Magnetic moments of Rb2Ni3TiF12 (R-3m)

The starting structure is that of Cs2Cu3SnF12 (R-3m), with Cu replaced by Ni, Sn replaced by Ti, and Cs replaced by Rb.

VASP relaxed the atoms and the lattice in PBE+U, with PBE PAW potentials (F, Ti_pv, Ni_pv, Rb_sv), a 520 eV cutoff, Gaussian smearing of 0.05 eV, U = 6.2 eV on Ni d and 4×4×4 k-points along the computed cell's own vectors. r2SCAN was run once at that geometry, with no U, from the same starting spins. The spins are collinear and spin–orbit coupling is left out, so no moment has an orbital part. An atom's moment is the part within a sphere round it, so the atoms' moments needn't add up to the cell's. In a test, such moments on V to Ni lay typically 0.2 to 0.4 μB from measured ordered moments. In a test, a search of spin orders like the one below ended with antiparallel spins for three in four known antiferromagnets, and with parallel ones for seven in eight ferromagnets.

Computing times, on virtual CPUs of a shared server
Method | k-points | Work | Runs | Total CPU time
PBE+U (VASP) | 4×4×4 | 1 cell of 18 atoms, relaxed | 5 | 4.9 h
r2SCAN (VASP) | 4×4×4 | 1 cell of 18 atoms, fixed geometry | 1 | 2.4 h
A total includes any relaxation, mostly from another method's geometry, and further runs for band edges, spin states, other properties or references, whose cells and meshes can differ.

The PBE+U formation energy is against the pure elements, each relaxed by the same method but with no U on Ni. It includes the fitted corrections of Wang et al. (2021) that the Materials Project uses: −0.462 eV for each F and −2.541 eV for each Ni. In a test on known compounds, such values lay typically 0.05 eV per atom from measured enthalpies, and over 0.18 in one case of ten. It doesn't show whether the crystal is stable against other compounds.

Property | Method and value
Net spin moment of the 18-atom cell | PBE+U gives 2.00 μB, r2SCAN gives 2.00 μB
Formation energy | PBE+U gives −2.915 eV/atom
Volume | PBE+U gives 15.91 Å³ per atom

In PBE+U the state given has antiparallel spins that don't cancel, and a gap at the computed k-points. Its spins started with sizes of 3 μB on Ni. The crystal was first relaxed from a start with parallel spins, and one other pattern of signs was then tried at that geometry. That lay 6 meV per atom of Ni below the first state, so it was relaxed in its turn and is the one given. The first had parallel spins, with a net moment of 6.00 μB for this cell. So small a difference leaves the true order open. The relaxation kept the symmetry of the atoms and their starting spins. Any distortions of under 0.02 Å were then averaged out.

The crystal is trigonal (R-3m). Its 18-atom cell in extended XYZ format, in Å:
18
Lattice="3.6507 2.1078 6.2032 -3.6507 2.1078 6.2032 0 -4.2155 6.2032" pbc="T T T"
F 1.458 0.842 5.733
F 0 -1.683 5.733
F -1.458 0.842 5.733
F -1.458 -0.842 12.876
F 0 1.683 12.876
F 1.458 -0.842 12.876
F -1.348 -0.778 8.239
F 0 1.557 8.239
F 1.348 -0.778 8.239
F 1.348 0.778 10.37
F 0 -1.557 10.37
F -1.348 0.778 10.37
Ti 0 0 9.305
Ni 0 2.108 6.203
Ni 1.825 -1.054 6.203
Ni -1.825 -1.054 6.203
Rb 0 0 1.922
Rb 0 0 16.688

Spin moments in μB, in the same order of atoms:
PBE+U: 0.04 0.00 0.00 0.04 0.00 0.00 −0.01 0.01 0.01 −0.01 0.01 0.01 0.01 1.84 1.84 −1.84 0.00 0.00
r2SCAN: 0.07 0.00 0.00 0.07 0.00 0.00 −0.02 0.02 0.02 −0.02 0.02 0.02 0.01 1.76 1.76 −1.75 0.00 0.00